Relaxed structures: HfTaSeTe3

In HfTaSeTe3, a fraction x of the Te atoms was replaced by S. Every composition used one cell of 12 atoms with 6 of these sites, and the atoms and the lattice relaxed.

Hf2Ta2Se2Te5S (Cm), relaxed in rVV10 (doubtful: the cells may differ in a second way, such as a distortion that only some of them made, so their differences needn't come from the stated change):
{"group": "Cm", "cell": {"a": 13.107, "b": 7.601, "c": 9.28, "beta": 134.59}, "sites": [["Hf", "2a", 0.4875, 0.5, 0.9845], ["Hf", "2a", 0.4909, 0, 0.9775], ["S", "2a", 0.0429, 0, 0.7659], ["Se", "4b", 0.2867, 0.2478, 0.7492], ["Ta", "4b", 0.2466, 0.202, 0.9855], ["Te", "2a", 0.041, 0.5, 0.7318], ["Te", "2a", 0.4501, 0.5, 0.249], ["Te", "2a", 0.4824, 0, 0.2904], ["Te", "4b", 0.2193, 0.2515, 0.2658]]}

HfTaSeTeS2 (Pm), relaxed in r2SCAN+rVV10:
{"group": "Pm", "cell": {"a": 6.224, "b": 3.576, "c": 6.397, "beta": 93.04}, "sites": [["Hf", "1b", 0.494, 0.5, 0.9859], ["S", "1b", 0.1752, 0.5, 0.2165], ["S", "1b", 0.8283, 0.5, 0.7768], ["Se", "1a", 0.3103, 0, 0.7323], ["Ta", "1a", 0.0027, 0, 0.9968], ["Te", "1a", 0.6896, 0, 0.2917]]}

HfTaSeTeS2 (Pm), relaxed in rVV10:
{"group": "Pm", "cell": {"a": 6.294, "b": 3.616, "c": 6.396, "beta": 93.1}, "sites": [["Hf", "1b", 0.4938, 0.5, 0.9851], ["S", "1b", 0.176, 0.5, 0.2198], ["S", "1b", 0.8281, 0.5, 0.7743], ["Se", "1a", 0.3098, 0, 0.7267], ["Ta", "1a", 0.0027, 0, 0.9974], ["Te", "1a", 0.6896, 0, 0.2968]]}

Hf2Ta2Se2TeS5 (Cm), relaxed in rVV10:
{"group": "Cm", "cell": {"a": 12.467, "b": 7.167, "c": 8.696, "beta": 133.96}, "sites": [["Hf", "4b", 0.2513, 0.2537, 0.0033], ["S", "2a", 0.2237, 0.5, 0.7643], ["S", "4b", 0.0323, 0.2533, 0.2322], ["S", "4b", 0.4686, 0.2529, 0.7678], ["Se", "2a", 0.2934, 0.5, 0.2721], ["Se", "2a", 0.2936, 0, 0.2703], ["Ta", "2a", 0, 0.5, 0.9967], ["Ta", "2a", 0.4987, 0.5, 0.001], ["Te", "2a", 0.1861, 0, 0.6891]]}

HfTaSeS3 (Pm), relaxed in r2SCAN+rVV10:
{"group": "Pm", "cell": {"a": 6.009, "b": 3.506, "c": 6.11, "beta": 90.24}, "sites": [["Hf", "1b", 0.0085, 0.5, 0.4969], ["S", "1a", 0.2532, 0, 0.3249], ["S", "1b", 0.2454, 0.5, 0.8413], ["S", "1b", 0.7597, 0.5, 0.1611], ["Se", "1a", 0.7303, 0, 0.6734], ["Ta", "1a", 0.0028, 0, 0.0024]]}

HfTaSeS3 (Pm), relaxed in rVV10:
{"group": "Pm", "cell": {"a": 6.007, "b": 3.549, "c": 6.178, "beta": 90.18}, "sites": [["Hf", "1b", 0.0096, 0.5, 0.4967], ["S", "1a", 0.2568, 0, 0.325], ["S", "1b", 0.2487, 0.5, 0.8413], ["S", "1b", 0.7567, 0.5, 0.1615], ["Se", "1a", 0.7255, 0, 0.6733], ["Ta", "1a", 0.0027, 0, 0.0023]]}
